Crystal record: Pt3In2Cu (P-3m1)

This crystal was built from Pt3Ag2Cu (P-3m1) by replacing Ag by In.

We optimised the atoms and lattice with plane-wave r2SCAN in our DFT code, keeping the symmetry. For comparison we relaxed it with PBEsol (our DFT code).

Computing times, on virtual CPUs of a shared AMD EPYC server
Method | k-points | One run
r2SCAN (our DFT code) | 16×16×3 | 55 s on 1 CPU
PBEsol (our DFT code) | 16×16×3 | 44 s on 1 CPU
OFR2 (VASP) | 16×16×3 | not given
r2SCAN+SOC (our DFT code) | 16×16×3 | 89 s on 2 CPUs
HSE06 (our DFT code) | 13×13×3 | 46 s on 8 CPUs
HISS (our DFT code) | 13×13×3 | 46 s on 8 CPUs
One run is the wall time to compute the 6-atom cell from scratch, at fixed geometry with those k-points, plus any analysis of its bands, orbitals and charges, which differs between methods.

The plasma energy is the unscreened one, from the bands' slopes on the Fermi surface, which was sampled on a fine grid of its own, and not on the k-mesh. It is not the plasmon's energy, which is shifted by transitions between bands. Among metals that have been measured, Drude fits to optical data mostly come within 10% of such values for simple and noble metals. They are up to about 40% lower for transition metals and their compounds, and lower still for strongly correlated ones. The mean over directions is a root mean square. Spin-orbit coupling can matter with Pt: in tests on metals with 5d elements, it lowered the plasma energy by 5% typically and 17% at most. The resistivity is only the part that phonons cause in a perfect, ordered crystal, by the Boltzmann equation with harmonic phonons and no thermal expansion. In tests, half of 74 compounds measured 1.1 to 2 times r2SCAN's value, or 1.2 to 2.1 times PBEsol's, in part from their defects. A quarter measured more, carbides often several times as much, and a few about a third less than was computed. Spin-orbit coupling is left out, and can matter with Pt: in tests with Ta, W, Re, Ir and Pt, leaving it out put the resistivity 4 to 36% low. The mean over directions is the inverse of the mean conductivity, and is near a polycrystal's value.

The crystal is trigonal (P-3m1). Its primitive cell in JSON:
{"lattice_angstrom": [[3.0697, 0.0, 0.0], [-1.5349, 2.6584, 0.0], [0.0, 0.0, 12.3351]], "species": ["Cu", "In", "In", "Pt", "Pt", "Pt"], "fractional": [[0.0, 0.0, 0.5], [0.3333, 0.6667, 0.825], [0.6667, 0.3333, 0.175], [0.0, 0.0, 0.0], [0.3333, 0.6667, 0.3477], [0.6667, 0.3333, 0.6523]]}

Method | Formation energy (eV/atom) | Volume per atom (Å³) | Resistivity from phonons at 300 K (mean over directions), in μΩ cm | Drude plasma energy (mean over directions), in eV
r2SCAN | −0.194 | 16.78 | n/a | 5.63
PBEsol | −0.131 | 16.38 | 22.79 | 5.53

It has no band gap in r2SCAN. It has none in HSE06 or HISS either.

At 0 K, r2SCAN finds an imaginary vibration in a supercell of 300 atoms, which may only come from too few k-points, though PBEsol finds no imaginary vibration in a supercell of 300 atoms.